Relaxed structures: Ba2OS

One point defect at a time was put into Ba2OS: O vacancy; Ba vacancy; O interstitial. The perfect cell has 28 atoms. Its lattice was held, and the atoms relaxed.

A neutral O vacancy in Ba2OS (R-3m), 28-atom cell, spin-polarized, relaxed in PBEsol (VASP):
{"group": "R-3", "cell": {"a": 10.977, "c": 20.623}, "sites": [["Ba", "6c", 0, 0, 0.2605], ["Ba", "18f", 0.0457, 0.8091, 0.406], ["Ba", "18f", 0.0522, 0.796, 0.9255], ["O", "18f", 0.0482, 0.81, 0.6669], ["S", "3b", 0, 0, 0.5], ["S", "18f", 0.0499, 0.8143, 0.164]]}

A neutral Ba vacancy in Ba2OS (R-3m), 28-atom cell, spin-polarized, relaxed in PBEsol (VASP):
{"group": "R3", "cell": {"a": 10.977, "c": 20.623}, "sites": [["Ba", "3a", 0, 0, 0.7627], ["Ba", "9b", 0.0406, 0.8036, 0.905], ["Ba", "9b", 0.0528, 0.8178, 0.424], ["Ba", "9b", 0.1457, 0.425, 0.2375], ["Ba", "9b", 0.1535, 0.433, 0.7696], ["O", "3a", 0, 0, 0.5002], ["O", "9b", 0.0508, 0.7744, 0.1587], ["O", "9b", 0.1368, 0.4331, 0.501], ["S", "3a", 0, 0, 0.0026], ["S", "9b", 0.0523, 0.8146, 0.668], ["S", "9b", 0.1303, 0.4071, 0.0013]]}

A neutral O interstitial in Ba2OS (R-3m), 28-atom cell, relaxed in PBEsol (VASP):
{"group": "R3", "cell": {"a": 10.977, "c": 20.623}, "sites": [["Ba", "3a", 0, 0, 0.369], ["Ba", "3a", 0, 0, 0.9031], ["Ba", "9b", 0.0442, 0.802, 0.0446], ["Ba", "9b", 0.0455, 0.8111, 0.5671], ["Ba", "9b", 0.1289, 0.4154, 0.8997], ["Ba", "9b", 0.1446, 0.4296, 0.3795], ["O", "3a", 0, 0, 0.2279], ["O", "3a", 0, 0, 0.6383], ["O", "9b", 0.0515, 0.7887, 0.3138], ["O", "9b", 0.141, 0.4317, 0.6408], ["S", "3a", 0, 0, 0.1461], ["S", "9b", 0.0467, 0.81, 0.8088], ["S", "9b", 0.147, 0.4317, 0.1369]]}
